Relaxed structures: Pb2AlTaO6

One point defect at a time was put into Pb2AlTaO6: O vacancy (next to 2 Al); O vacancy (next to 2 Ta); Ta-on-Pb antisite. The perfect cell has 30 atoms. Its lattice was held, and the atoms relaxed.

A neutral O vacancy (next to 2 Al) in Pb2AlTaO6 (P4/mmm), 30-atom cell, relaxed in PBE (VASP):
{"group": "P2/m", "cell": {"a": 5.638, "b": 7.907, "c": 8.914, "beta": 108.43}, "sites": [["Al", "1g", 0.5, 0, 0.5], ["Al", "2m", 0.1957, 0, 0.8172], ["O", "1b", 0, 0.5, 0], ["O", "1d", 0.5, 0, 0], ["O", "1e", 0.5, 0.5, 0], ["O", "2l", 0.5, 0.2468, 0.5], ["O", "2m", 0.1438, 0, 0.338], ["O", "2m", 0.3603, 0, 0.6688], ["O", "2n", 0.1651, 0.5, 0.3327], ["O", "2n", 0.3291, 0.5, 0.6648], ["O", "4o", 0.1704, 0.2445, 0.8325], ["Pb", "2k", 0, 0.2246, 0.5], ["Pb", "4o", 0.3015, 0.2119, 0.1593], ["Ta", "1h", 0.5, 0.5, 0.5], ["Ta", "2n", 0.1723, 0.5, 0.8329]]}

A neutral O vacancy (next to 2 Ta) in Pb2AlTaO6 (P4/mmm), 30-atom cell, spin-polarized, relaxed in PBE (VASP):
{"group": "P2/m", "cell": {"a": 5.638, "b": 7.907, "c": 8.914, "beta": 108.43}, "sites": [["Al", "1g", 0.5, 0, 0.5], ["Al", "2m", 0.175, 0, 0.8332], ["O", "1a", 0, 0, 0], ["O", "1d", 0.5, 0, 0], ["O", "1e", 0.5, 0.5, 0], ["O", "2l", 0.5, 0.2481, 0.5], ["O", "2m", 0.1664, 0, 0.3328], ["O", "2m", 0.3217, 0, 0.6626], ["O", "2n", 0.1704, 0.5, 0.3259], ["O", "2n", 0.3269, 0.5, 0.6648], ["O", "4o", 0.1623, 0.2489, 0.8373], ["Pb", "2k", 0, 0.211, 0.5], ["Pb", "4o", 0.3141, 0.2209, 0.1607], ["Ta", "1h", 0.5, 0.5, 0.5], ["Ta", "2n", 0.1694, 0.5, 0.83]]}

A neutral Ta-on-Pb antisite in Pb2AlTaO6 (P4/mmm), 30-atom cell, relaxed in PBE (VASP):
{"group": "Cmm2", "cell": {"a": 5.638, "b": 16.913, "c": 7.907}, "sites": [["Al", "2a", 0, 0, 0.9991], ["Al", "4e", 0, 0.324, 0.9996], ["O", "2a", 0, 0, 0.2342], ["O", "2a", 0, 0, 0.7527], ["O", "4c", 0.25, 0.25, 0.0006], ["O", "4c", 0.25, 0.25, 0.4791], ["O", "4e", 0, 0.3256, 0.7494], ["O", "4e", 0, 0.3381, 0.2372], ["O", "8f", 0.2408, 0.4199, 0.9723], ["O", "8f", 0.2431, 0.0857, 0.4964], ["Pb", "2b", 0, 0.5, 0.2691], ["Pb", "4e", 0, 0.1668, 0.7682], ["Pb", "4e", 0, 0.1682, 0.2419], ["Ta", "2a", 0, 0, 0.5122], ["Ta", "2b", 0, 0.5, 0.9027], ["Ta", "4e", 0, 0.3347, 0.5016]]}
